Orthorhombic NbMnC from first principles

The starting structure is that of Mo2C (Pbcn), with Mo replaced by equal parts of Nb and Mn in one ordered arrangement.

We optimised the atoms and lattice with plane-wave PBEsol, keeping the symmetry. We then ran r2SCAN on the result. For comparison we relaxed it with the machine-learned potential SevenNet-0.

Computing times, on virtual CPUs of a shared Intel Xeon (Granite Rapids) server
Method | k-points | One run
PBEsol | 6×6×5 | 3.8 min on 2 CPUs
r2SCAN | 6×6×5 | 3.7 min on 2 CPUs
SevenNet-0 | n/a | under 1 s on 1 CPU
One run is the wall time to compute the 12-atom cell from scratch, at fixed geometry with those k-points, plus any analysis of its bands, orbitals and charges, which differs between methods.

The density of states is a broadened average over interpolated bands, and can be 20% or more from the value at the Fermi level itself. The formation energy's elemental references include diamond-cubic C and antiferromagnetic fcc Mn. Bulk NbMnC was computed with parallel spins. At its relaxed geometry under PBEsol, the lower of two antiparallel starts ends about 35 meV per magnetic atom higher, and no other order was tried.

The crystal is orthorhombic (Pnc2). Its primitive cell in extended XYZ format, in Å:
12
Lattice="0 5.1004 0 0 0 4.6118 5.9186 0 0" pbc="T T T"
C 5.201 0 2.306
C 3.737 2.55 0
C 0.778 2.55 2.306
C 2.242 0 0
Mn 5.218 3.405 3.489
Mn 5.218 1.695 1.122
Mn 2.259 1.695 1.184
Mn 2.259 3.405 3.428
Nb 3.629 4.168 1.236
Nb 3.629 0.932 3.376
Nb 0.67 0.932 3.542
Nb 0.67 4.168 1.07

Property | Method and value
Formation energy (eV/atom) | PBEsol gives −0.216, SevenNet-0 gives −0.128
Spin moment per atom (μB) | PBEsol gives 0.46, r2SCAN gives 0.69
Volume per atom (Å³) | PBEsol gives 11.60, SevenNet-0 gives 11.83
Density of states within 0.4 eV of E_F (states/eV per atom) | PBEsol gives 0.71, r2SCAN gives 0.48
Highest phonon at Γ (cm⁻¹) | PBEsol gives 820, SevenNet-0 gives 693

It has no band gap in PBEsol, and the states at the Fermi level are mainly Mn d and Nb d.

At 0 K, PBEsol finds no imaginary vibration at the zone centre, though SevenNet-0 finds it unstable, with imaginary vibration at the zone centre (down to 46i cm⁻¹).